Relaxed structures: CdS

Biaxial strain was applied to CdS in the (0001) plane. Positive strain is tensile. The atoms and the rest of the lattice relaxed, so that the only stress is the imposed one.

CdS (P63mc), -0.75% biaxial strain in the (0001) plane, relaxed in PBE (Quantum ESPRESSO):
{"group": "P6_3mc", "cell": {"a": 4.172, "c": 6.885}, "sites": [["Cd", "2b", "1/3", "2/3", 0.0018], ["S", "2b", "1/3", "2/3", 0.3752]]}

CdS (P63mc), +0.75% biaxial strain in the (0001) plane, relaxed in PBE (Quantum ESPRESSO):
{"group": "P6_3mc", "cell": {"a": 4.235, "c": 6.793}, "sites": [["Cd", "2b", "1/3", "2/3", 0.9986], ["S", "2b", "1/3", "2/3", 0.3784]]}

CdS (P63mc), +1.5% biaxial strain in the (0001) plane, relaxed in PBE (Quantum ESPRESSO):
{"group": "P6_3mc", "cell": {"a": 4.267, "c": 6.747}, "sites": [["Cd", "2b", "1/3", "2/3", 0.9971], ["S", "2b", "1/3", "2/3", 0.3799]]}

CdS (P63mc), +1.5% biaxial strain in the (0001) plane, other dimensions held, relaxed in PBE (Quantum ESPRESSO):
{"group": "P6_3mc", "cell": {"a": 4.267, "c": 6.84}, "sites": [["Cd", "2b", "1/3", "2/3", 0.9987], ["S", "2b", "1/3", "2/3", 0.3783]]}
